Relaxed structures: Pb2CdSeTe2

In Pb2CdSeTe2, one Te atom in 8 was replaced by As, Sb or Bi. All runs used one cell of 24 atoms, in which the atoms and the lattice relaxed.

Pb2CdSeTe2 (P-3m1), relaxed in r2SCAN:
{"group": "P-3m1", "cell": {"a": 4.434, "c": 10.818}, "sites": [["Cd", "1b", 0, 0, 0.5], ["Pb", "2d", "1/3", "2/3", 0.1601], ["Se", "1a", 0, 0, 0], ["Te", "2d", "1/3", "2/3", 0.6544]]}

Pb2CdSeTe2 (P-3m1), relaxed in PBEsol:
{"group": "P-3m1", "cell": {"a": 4.381, "c": 10.649}, "sites": [["Cd", "1b", 0, 0, 0.5], ["Pb", "2d", "1/3", "2/3", 0.1599], ["Se", "1a", 0, 0, 0], ["Te", "2d", "1/3", "2/3", 0.6534]]}

As substituting for Te in Pb2CdSeTe2 (P-3m1), 1 in 8, spin-polarized, relaxed in r2SCAN:
{"group": "P3m1", "cell": {"a": 8.828, "c": 10.687}, "sites": [["As", "1a", 0, 0, 0.6512], ["Cd", "1c", "2/3", "1/3", 0.5], ["Cd", "3d", 0.1567, 0.3133, 0.5113], ["Pb", "1a", 0, 0, 0.1596], ["Pb", "1b", "1/3", "2/3", 0.841], ["Pb", "3d", 0.318, 0.159, 0.8294], ["Pb", "3d", 0.5002, 0.0004, 0.1603], ["Se", "1c", "2/3", "1/3", 0.9926], ["Se", "3d", 0.1662, 0.3323, 0.9999], ["Te", "1b", "1/3", "2/3", 0.3497], ["Te", "3d", 0.3339, 0.1669, 0.3459], ["Te", "3d", 0.5001, 0.0001, 0.6551]]}

As substituting for Te in Pb2CdSeTe2 (P-3m1), 1 in 8, spin-polarized, relaxed in PBEsol (doubtful):
{"group": "P3m1", "cell": {"a": 8.742, "c": 10.472}, "sites": [["As", "1a", 0, 0, 0.648], ["Cd", "1c", "2/3", "1/3", 0.5015], ["Cd", "3d", 0.1584, 0.3169, 0.51], ["Pb", "1a", 0, 0, 0.1608], ["Pb", "1b", "1/3", "2/3", 0.8409], ["Pb", "3d", 0.3156, 0.1578, 0.8297], ["Pb", "3d", 0.5011, 0.0023, 0.1592], ["Se", "1c", "2/3", "1/3", 0.9933], ["Se", "3d", 0.166, 0.3321, 0.0001], ["Te", "1b", "1/3", "2/3", 0.3537], ["Te", "3d", 0.3347, 0.1673, 0.3466], ["Te", "3d", 0.5003, 0.0006, 0.655]]}

Sb substituting for Te in Pb2CdSeTe2 (P-3m1), 1 in 8, relaxed in r2SCAN:
{"group": "P3m1", "cell": {"a": 8.862, "c": 10.768}, "sites": [["Cd", "1c", "2/3", "1/3", 0.5018], ["Cd", "3d", 0.1657, 0.3314, 0.5016], ["Pb", "1a", 0, 0, 0.161], ["Pb", "1b", "1/3", "2/3", 0.8411], ["Pb", "3d", 0.3208, 0.1604, 0.8328], ["Pb", "3d", 0.5022, 0.0045, 0.158], ["Sb", "1a", 0, 0, 0.6431], ["Se", "1c", "2/3", "1/3", 0.0007], ["Se", "3d", 0.1664, 0.3328, 0.0016], ["Te", "1b", "1/3", "2/3", 0.3567], ["Te", "3d", 0.3376, 0.1688, 0.344], ["Te", "3d", 0.5021, 0.0041, 0.6606]]}

Sb substituting for Te in Pb2CdSeTe2 (P-3m1), 1 in 8, relaxed in PBEsol:
{"group": "P3m1", "cell": {"a": 8.777, "c": 10.538}, "sites": [["Cd", "1c", "2/3", "1/3", 0.504], ["Cd", "3d", 0.1666, 0.3332, 0.5022], ["Pb", "1a", 0, 0, 0.1627], ["Pb", "1b", "1/3", "2/3", 0.8414], ["Pb", "3d", 0.3204, 0.1602, 0.8348], ["Pb", "3d", 0.5028, 0.0055, 0.1579], ["Sb", "1a", 0, 0, 0.64], ["Se", "1c", "2/3", "1/3", 0.9956], ["Se", "3d", 0.1661, 0.3323, 0.0023], ["Te", "1b", "1/3", "2/3", 0.353], ["Te", "3d", 0.3383, 0.1691, 0.345], ["Te", "3d", 0.5014, 0.0029, 0.6588]]}

Bi substituting for Te in Pb2CdSeTe2 (P-3m1), 1 in 8, relaxed in r2SCAN:
{"group": "P3m1", "cell": {"a": 8.882, "c": 10.791}, "sites": [["Bi", "1a", 0, 0, 0.6388], ["Cd", "1c", "2/3", "1/3", 0.5029], ["Cd", "3d", 0.1695, 0.339, 0.498], ["Pb", "1a", 0, 0, 0.1617], ["Pb", "1b", "1/3", "2/3", 0.8418], ["Pb", "3d", 0.3218, 0.1609, 0.8343], ["Pb", "3d", 0.5032, 0.0064, 0.1571], ["Se", "1c", "2/3", "1/3", 0.0004], ["Se", "3d", 0.1665, 0.333, 0.0034], ["Te", "1b", "1/3", "2/3", 0.3543], ["Te", "3d", 0.3384, 0.1692, 0.3447], ["Te", "3d", 0.5022, 0.0045, 0.6625]]}

Bi substituting for Te in Pb2CdSeTe2 (P-3m1), 1 in 8, relaxed in PBEsol:
{"group": "P3m1", "cell": {"a": 8.778, "c": 10.609}, "sites": [["Bi", "1a", 0, 0, 0.6343], ["Cd", "1c", "2/3", "1/3", 0.5058], ["Cd", "3d", 0.1709, 0.3419, 0.4981], ["Pb", "1a", 0, 0, 0.164], ["Pb", "1b", "1/3", "2/3", 0.8424], ["Pb", "3d", 0.3219, 0.1609, 0.8377], ["Pb", "3d", 0.5039, 0.0078, 0.1575], ["Se", "1c", "2/3", "1/3", 0.9951], ["Se", "3d", 0.166, 0.3321, 0.0041], ["Te", "1b", "1/3", "2/3", 0.3491], ["Te", "3d", 0.3394, 0.1697, 0.3454], ["Te", "3d", 0.5012, 0.0024, 0.6603]]}
